Relaxed structures: PbWS2Se2

A uniaxial stress strained PbWS2Se2 along [001]. Positive strain is tensile. Indices refer to the conventional cell of the ordered crystal (P2/m). The atoms and the rest of the lattice relaxed, so that the only stress is the imposed one.

PbWS2Se2 (P2/m), -1.6% uniaxial strain along [001], relaxed in rev-vdW-DF2 (VASP):
{"group": "P2/m", "cell": {"a": 5.688, "b": 3.406, "c": 7.161, "beta": 97.04}, "sites": [["Pb", "1a", 0, 0, 0], ["S", "2m", 0.2378, 0, 0.3714], ["Se", "2n", 0.3024, 0.5, 0.7864], ["W", "1f", 0, 0.5, 0.5]]}

PbWS2Se2 (P2/m), -0.8% uniaxial strain along [001], relaxed in rev-vdW-DF2 (VASP):
{"group": "P2/m", "cell": {"a": 5.673, "b": 3.395, "c": 7.219, "beta": 97.39}, "sites": [["Pb", "1a", 0, 0, 0], ["S", "2m", 0.2378, 0, 0.372], ["Se", "2n", 0.3034, 0.5, 0.7858], ["W", "1f", 0, 0.5, 0.5]]}

PbWS2Se2 (P2/m), +0.8% uniaxial strain along [001], relaxed in rev-vdW-DF2 (VASP):
{"group": "P2/m", "cell": {"a": 5.643, "b": 3.372, "c": 7.336, "beta": 98.12}, "sites": [["Pb", "1a", 0, 0, 0], ["S", "2m", 0.2376, 0, 0.3732], ["Se", "2n", 0.3058, 0.5, 0.7846], ["W", "1f", 0, 0.5, 0.5]]}

PbWS2Se2 (P2/m), +1.6% uniaxial strain along [001], relaxed in rev-vdW-DF2 (VASP):
{"group": "P2/m", "cell": {"a": 5.63, "b": 3.36, "c": 7.394, "beta": 98.47}, "sites": [["Pb", "1a", 0, 0, 0], ["S", "2m", 0.2374, 0, 0.3737], ["Se", "2n", 0.3069, 0.5, 0.784], ["W", "1f", 0, 0.5, 0.5]]}

PbWS2Se2 (P2/m), +1.6% uniaxial strain along [001], other dimensions held, relaxed in rev-vdW-DF2 (VASP):
{"group": "P2/m", "cell": {"a": 5.66, "b": 3.384, "c": 7.394, "beta": 97.87}, "sites": [["Pb", "1a", 0, 0, 0], ["S", "2m", 0.2358, 0, 0.373], ["Se", "2n", 0.3036, 0.5, 0.7826], ["W", "1f", 0, 0.5, 0.5]]}
